Relaxed structures: CrN

In CrN at 10 GPa, every Cr atom was replaced by Ti or Zr. Each began in the structure of CrN, and the atoms and the lattice relaxed at 10 GPa within its symmetry.

TiN (I4/mmm), at 10 GPa, relaxed in PBEsol (Quantum ESPRESSO):
{"group": "I4/mmm", "cell": {"a": 2.94, "c": 4.168}, "sites": [["N", "2b", 0, 0, 0.5], ["Ti", "2a", 0, 0, 0]]}

ZrN (I4/mmm), at 10 GPa, relaxed in PBEsol (Quantum ESPRESSO):
{"group": "I4/mmm", "cell": {"a": 3.182, "c": 4.504}, "sites": [["N", "2b", 0, 0, 0.5], ["Zr", "2a", 0, 0, 0]]}
